Tetragonal MgTaAu2 from first principles

This crystal was modelled from MgTaPt2 (P4/mmm) by replacing Pt by Au.

The geometry is from r2SCAN (VASP, 450 eV cutoff) under symmetry constraints. Single-point runs followed with the hybrid HSE06 (VASP). Values from the machine-learned potential MACE-MPA-0 follow a separate relaxation.

Computing times, on virtual CPUs of a shared Intel Xeon server
Method | k-points | One run
r2SCAN (VASP) | 12×12×5 | 77 s on 1 CPU
OFR2 (VASP) | 12×12×5 | 67 s on 1 CPU
TPSS (VASP) | 12×12×5 | 62 s on 2 CPUs
HSE06 (VASP) | 12×12×6 | 13 min on 16 CPUs
MACE-MPA-0 | n/a | under 1 s on 1 CPU
One run is the wall time to compute the 4-atom cell from scratch, at fixed geometry with those k-points, plus any analysis of its bands, orbitals and charges, which differs between methods. HSE06 (VASP) takes its exact exchange from every second k-point along each axis.

HSE06 tends to make a metal's bands too wide and its moments too large, so a GGA is often nearer to measurement. The density of states is a broadened average over interpolated bands, and can be 20% or more from the value at the Fermi level itself.

The crystal is tetragonal (P4/mmm). Its primitive cell in extended XYZ format, in Å:
4
Lattice="3.0124 0 0 0 3.0124 0 0 0 7.6346" pbc="T T T"
Mg 0 0 0
Ta 0 0 3.817
Au 1.506 1.506 1.885
Au 1.506 1.506 5.75

Property | r2SCAN | HSE06 | MACE-MPA-0
Formation energy (eV/atom) | −0.281 | n/a | −0.271
Volume per atom (Å³) | 17.32 | n/a | 17.49
Bulk modulus (GPa) | 137 | n/a | 123
Density of states within 0.4 eV of E_F (states/eV per atom) | 0.52 | 0.44 | n/a
Shear modulus (GPa) | 51 | n/a | 46
Debye temperature from elasticity (K) | 244 | n/a | 231

It has no band gap in r2SCAN, and the states at the Fermi level are mainly Ta d and Au d. It has none in HSE06 either. The force field EAM has no result, as it relaxes the crystal to another structure.

At 0 K, PBEsol in the program VASP finds no imaginary vibration at the zone centre.